Relaxed structures: C

Films of C with (111) faces were cut to different thicknesses. Hydrogen caps every broken bond. The in-plane lattice was held at the bulk's, and all atoms relaxed.

The (111) surface of C (Fd-3m), 6.2 Å film, hydrogen-capped, relaxed in RPBE (VASP):
8
Lattice="2.5371 0 0 -1.2685 2.1972 0 0 0 19.8578" pbc="T T F"
H 0 1.465 6.509
C 0 1.465 7.619
C 0 0 8.11
C 0 0 9.671
C 1.269 0.732 10.187
C 1.269 0.732 11.748
C 0 1.465 12.239
H 0 1.465 13.348

The (111) surface of C (Fd-3m), 8.2 Å film, hydrogen-capped, relaxed in RPBE (VASP):
10
Lattice="2.5371 0 0 -1.2685 2.1972 0 0 0 21.9102" pbc="T T F"
H 0 1.465 6.499
C 0 1.465 7.608
C 0 0 8.099
C 0 0 9.66
C 1.269 0.732 10.177
C 1.269 0.732 11.733
C 0 1.465 12.25
C 0 1.465 13.811
C 0 0 14.302
H 0 0 15.411

The (111) surface of C (Fd-3m), 10.3 Å film, hydrogen-capped, relaxed in RPBE (VASP):
12
Lattice="2.5371 0 0 -1.2685 2.1972 0 0 0 23.9626" pbc="T T F"
H 0 1.465 6.489
C 0 1.465 7.598
C 0 0 8.089
C 0 0 9.65
C 1.269 0.732 10.167
C 1.269 0.732 11.722
C 0 1.465 12.24
C 0 1.465 13.795
C 0 0 14.313
C 0 0 15.873
C 1.269 0.732 16.365
H 1.269 0.732 17.474

The (111) surface of C (Fd-3m), 12.3 Å film, hydrogen-capped, relaxed in RPBE (VASP):
14
Lattice="2.5371 0 0 -1.2685 2.1972 0 0 0 26.0149" pbc="T T F"
H 0 1.465 6.479
C 0 1.465 7.588
C 0 0 8.079
C 0 0 9.64
C 1.269 0.732 10.157
C 1.269 0.732 11.712
C 0 1.465 12.23
C 0 1.465 13.785
C 0 0 14.303
C 0 0 15.858
C 1.269 0.732 16.375
C 1.269 0.732 17.936
C 0 1.465 18.427
H 0 1.465 19.536
